Relaxed structures: InGaAl2O6

In InGaAl2O6, every In atom was replaced by Sc or Lu. Each began in the structure of InGaAl2O6, and the atoms and the lattice relaxed within its symmetry.

LuGaAl2O6 (R3), relaxed in PBE (VASP) (doubtful):
{"group": "R3", "cell": {"a": 5.108, "c": 13.537}, "sites": [["Al", "3a", 0, 0, 0.1446], ["Al", "3a", 0, 0, 0.3505], ["Ga", "3a", 0, 0, 0.6477], ["Lu", "3a", 0, 0, 0.8646], ["O", "9b", 0.0036, 0.6591, 0.4135], ["O", "9b", 0.0356, 0.4074, 0.9174]]}
